Triclinic BeZn3Cd2S4Se2 from first principles

BeZn3Cd2S4Se2 was derived from Mg2CdS2Se (Cmc21) by replacing Mg by Be, then replacing 75% of the Be by Zn in an ordered pattern.

Method
The DFT code relaxed the cell in r2SCAN, with the DFT code's soft PAW datasets, plane waves to 500 eV, Gaussian smearing of 0.02 eV. A copy was also relaxed with the hybrid HSE06 and PBEsol.

Computing times, on virtual CPUs of a shared AMD EPYC server
Method | k-points | One run
r2SCAN | 5×5×5 | 3.1 min on 1 CPU
PBEsol | 5×5×5 | 2.2 min on 1 CPU
r2SCAN (second run) | 5×5×5 | 90 s on 6 CPUs
HSE06 | 3×3×3 | 74 s on 2 CPUs
One run is the wall time to compute the 12-atom cell from scratch, at fixed geometry with those k-points, plus any analysis of its bands, orbitals and charges, which differs between methods. Semilocal runs correct the energies, forces and stresses of HSE06 for a coarse k-mesh, and a single run's time leaves them out.

The formation energy's elemental references include the S8 molecule. The HSE06 k-mesh is coarse, which can put its gap about 0.05 eV off.

Structure
The crystal is triclinic (P1). Its primitive cell in fractional coordinates:
a, b, c = 6.842, 6.82, 6.349 Å; α, β, γ = 89.88°, 89.77°, 59.36°
Zn 0.3345 0.0174 0.9996
Zn 0.6747 0.9733 0.498
Zn 0.0183 0.3418 0.4982
Be 0.9805 0.6663 0.0018
S 0.3369 0.0235 0.6319
S 0.6845 0.9529 0.1292
S 0.9753 0.664 0.6655
S 0.0237 0.3576 0.1294
Se 0.2858 0.6942 0.103
Se 0.6935 0.3074 0.6034
Cd 0.3093 0.6834 0.5182
Cd 0.683 0.3181 0.0214

Stability
At 0 K, r2SCAN finds no imaginary vibration at the zone centre. Its r2SCAN energy of mixing from Be2CdS2Se and Zn2CdS2Se in the Cmc21 structure is +5 meV/atom.

Properties
Property | Method and value
Band gap (eV) | r2SCAN gives 2.30, HSE06 gives 2.82, PBEsol gives 1.72
Formation energy (eV/atom) | r2SCAN gives −0.918, HSE06 gives −0.898, PBEsol gives −0.750
Volume per atom (Å³) | r2SCAN gives 21.24, HSE06 gives 21.45, PBEsol gives 20.78
Mean static permittivity | r2SCAN gives 9.2, PBEsol gives 9.7

In r2SCAN the gap is direct; the valence edge is mainly S p and Se p; the conduction edge is mainly Cd s, Zn s and S s.